Relaxed structures: MgGa3

One point defect at a time was put into MgGa3: Mg vacancy; Ga vacancy; Ga interstitial. The perfect cell has 32 atoms. Its lattice was held, and the atoms relaxed.

A neutral Mg vacancy in MgGa3 (Pm-3m), 32-atom cell, relaxed in r2SCAN (VASP):
{"group": "Pm-3m", "cell": {"a": 8.289}, "sites": [["Ga", "12i", 0, 0.2416, 0.2416], ["Ga", "12j", 0.2504, 0.2504, 0.5], ["Mg", "1b", 0.5, 0.5, 0.5], ["Mg", "3c", 0, 0.5, 0.5], ["Mg", "3d", 0, 0, 0.5]]}

A neutral Mg vacancy in MgGa3 (Pm-3m), 32-atom cell, relaxed in PBEsol (GPAW):
{"group": "Pm-3m", "cell": {"a": 8.312}, "sites": [["Ga", "12i", 0, 0.2419, 0.2419], ["Ga", "12j", 0.2499, 0.2499, 0.5], ["Mg", "1b", 0.5, 0.5, 0.5], ["Mg", "3c", 0, 0.5, 0.5], ["Mg", "3d", 0, 0, 0.5]]}

A neutral Ga vacancy in MgGa3 (Pm-3m), 32-atom cell, relaxed in r2SCAN (VASP):
{"group": "P4/mmm", "cell": {"a": 8.289, "c": 8.289}, "sites": [["Ga", "1b", 0, 0, 0.5], ["Ga", "1c", 0.5, 0.5, 0], ["Ga", "1d", 0.5, 0.5, 0.5], ["Ga", "2e", 0, 0.5, 0.5], ["Ga", "2f", 0, 0.5, 0], ["Ga", "8s", 0, 0.2427, 0.2532], ["Ga", "8t", 0.2498, 0.5, 0.2452], ["Mg", "4j", 0.2376, 0.2376, 0], ["Mg", "4k", 0.2534, 0.2534, 0.5]]}

A neutral Ga vacancy in MgGa3 (Pm-3m), 32-atom cell, relaxed in PBEsol (GPAW):
{"group": "P4/mmm", "cell": {"a": 8.312, "c": 8.312}, "sites": [["Ga", "1b", 0, 0, 0.5], ["Ga", "1c", 0.5, 0.5, 0], ["Ga", "1d", 0.5, 0.5, 0.5], ["Ga", "2e", 0, 0.5, 0.5], ["Ga", "2f", 0, 0.5, 0], ["Ga", "8s", 0, 0.2443, 0.2554], ["Ga", "8t", 0.2494, 0.5, 0.2433], ["Mg", "4j", 0.2349, 0.2349, 0], ["Mg", "4k", 0.2545, 0.2545, 0.5]]}

A neutral Ga interstitial in MgGa3 (Pm-3m), 32-atom cell, relaxed in r2SCAN (VASP):
{"group": "Pm-3m", "cell": {"a": 8.289}, "sites": [["Ga", "1a", 0, 0, 0], ["Ga", "6e", 0, 0, 0.3077], ["Ga", "6f", 0.2516, 0.5, 0.5], ["Ga", "12h", 0, 0.261, 0.5], ["Mg", "8g", 0.2465, 0.2465, 0.2465]]}

A neutral Ga interstitial in MgGa3 (Pm-3m), 32-atom cell, relaxed in PBEsol (GPAW):
{"group": "Pm-3m", "cell": {"a": 8.312}, "sites": [["Ga", "1a", 0, 0, 0], ["Ga", "6e", 0, 0, 0.3074], ["Ga", "6f", 0.2539, 0.5, 0.5], ["Ga", "12h", 0, 0.2627, 0.5], ["Mg", "8g", 0.2456, 0.2456, 0.2456]]}

A neutral Ga interstitial in MgGa3 (Pm-3m), 32-atom cell, relaxed in vdW-DF-cx (SIESTA):
{"group": "Pm-3m", "cell": {"a": 8.418}, "sites": [["Ga", "1a", 0, 0, 0], ["Ga", "6e", 0, 0, 0.3083], ["Ga", "6f", 0.2538, 0.5, 0.5], ["Ga", "12h", 0, 0.2629, 0.5], ["Mg", "8g", 0.2448, 0.2448, 0.2448]]}
